Relaxed structures: Ti2In

Films of Ti2In with (11-20) faces were cut to different thicknesses. Each has the bulk's composition, and bare surfaces. The in-plane lattice was held at the bulk's, and all atoms relaxed.

Ti2In (P63/mmc), relaxed in PBEsol:
{"group": "P6_3/mmc", "cell": {"a": 4.699, "c": 5.614}, "sites": [["In", "2d", "1/3", "2/3", 0.75], ["Ti", "2a", 0, 0, 0], ["Ti", "2c", "1/3", "2/3", 0.25]]}

The (11-20) surface of Ti2In (P63/mmc), 4.7 Å film, relaxed in r2SCAN:
12
Lattice="5.6895 0 0 0 8.196 0 0 0 15.3493" pbc="T T F"
Ti 4.267 1.311 6.349
In 1.422 1.613 6.306
In 4.267 6.583 6.306
Ti 1.422 6.885 6.349
Ti 0 4.098 7
Ti 2.845 4.098 7
Ti 0 0 8.349
Ti 2.845 0 8.349
In 4.267 2.485 9.043
Ti 1.422 2.787 9.001
Ti 4.267 5.409 9.001
In 1.422 5.711 9.043

The (11-20) surface of Ti2In (P63/mmc), 4.7 Å film, relaxed in PBEsol:
12
Lattice="5.6139 0 0 0 8.1387 0 0 0 15.3493" pbc="T T F"
In 1.403 1.571 6.273
In 4.21 6.568 6.273
Ti 4.21 1.306 6.464
Ti 1.403 6.833 6.464
Ti 0 4.069 6.957
Ti 2.807 4.069 6.957
Ti 0 0 8.392
Ti 2.807 0 8.392
Ti 1.403 2.764 8.885
Ti 4.21 5.375 8.885
In 4.21 2.498 9.076
In 1.403 5.64 9.076

The (11-20) surface of Ti2In (P63/mmc), 7.0 Å film, relaxed in r2SCAN:
18
Lattice="5.6895 0 0 0 8.196 0 0 0 17.6986" pbc="T T F"
In 1.422 1.491 6.284
In 4.267 6.705 6.284
Ti 4.267 1.293 6.513
Ti 1.422 6.903 6.513
Ti 0 4.098 6.72
Ti 2.845 4.098 6.72
Ti 0 0 8.849
Ti 2.845 0 8.849
Ti 1.422 2.715 8.849
In 4.267 2.674 8.849
In 1.422 5.522 8.849
Ti 4.267 5.481 8.849
Ti 0 4.098 10.978
Ti 2.845 4.098 10.978
Ti 4.267 1.293 11.186
Ti 1.422 6.903 11.186
In 1.422 1.491 11.415
In 4.267 6.705 11.415

The (11-20) surface of Ti2In (P63/mmc), 7.0 Å film, relaxed in PBEsol:
18
Lattice="5.6139 0 0 0 8.1387 0 0 0 17.6986" pbc="T T F"
In 1.403 1.51 6.274
In 4.21 6.629 6.274
Ti 4.21 1.239 6.581
Ti 1.403 6.9 6.581
Ti 0 4.069 6.738
Ti 2.807 4.069 6.738
Ti 0 0 8.849
Ti 2.807 0 8.849
Ti 1.403 2.681 8.849
In 4.21 2.67 8.849
In 1.403 5.469 8.849
Ti 4.21 5.458 8.849
Ti 0 4.069 10.961
Ti 2.807 4.069 10.961
Ti 4.21 1.239 11.117
Ti 1.403 6.9 11.117
In 1.403 1.51 11.425
In 4.21 6.629 11.425

The (11-20) surface of Ti2In (P63/mmc), 9.4 Å film, relaxed in r2SCAN:
24
Lattice="5.6895 0 0 0 8.196 0 0 0 20.0479" pbc="T T F"
In 1.422 1.443 6.241
In 4.267 6.753 6.241
Ti 4.267 1.372 6.561
Ti 1.422 6.824 6.561
Ti 0 4.098 6.67
Ti 2.845 4.098 6.67
Ti 0 0 8.688
Ti 2.845 0 8.688
Ti 1.422 2.725 8.738
Ti 4.267 5.471 8.738
In 4.267 2.736 8.956
In 1.422 5.46 8.956
In 1.422 1.362 11.092
In 4.267 6.834 11.092
Ti 4.267 1.373 11.31
Ti 1.422 6.823 11.31
Ti 0 4.098 11.36
Ti 2.845 4.098 11.36
Ti 0 0 13.378
Ti 2.845 0 13.378
Ti 1.422 2.726 13.487
Ti 4.267 5.47 13.487
In 4.267 2.655 13.807
In 1.422 5.541 13.807

The (11-20) surface of Ti2In (P63/mmc), 9.4 Å film, relaxed in PBEsol:
24
Lattice="5.6139 0 0 0 8.1387 0 0 0 20.0479" pbc="T T F"
In 1.403 1.419 6.248
In 4.21 6.72 6.248
Ti 4.21 1.382 6.615
Ti 1.403 6.757 6.615
Ti 0 4.069 6.691
Ti 2.807 4.069 6.691
Ti 0 0 8.684
Ti 2.807 0 8.684
Ti 1.403 2.7 8.719
Ti 4.21 5.439 8.719
In 4.21 2.724 8.989
In 1.403 5.414 8.989
In 1.403 1.345 11.059
In 4.21 6.794 11.059
Ti 4.21 1.37 11.329
Ti 1.403 6.769 11.329
Ti 0 4.069 11.364
Ti 2.807 4.069 11.364
Ti 0 0 13.357
Ti 2.807 0 13.357
Ti 1.403 2.688 13.433
Ti 4.21 5.451 13.433
In 4.21 2.651 13.8
In 1.403 5.488 13.8
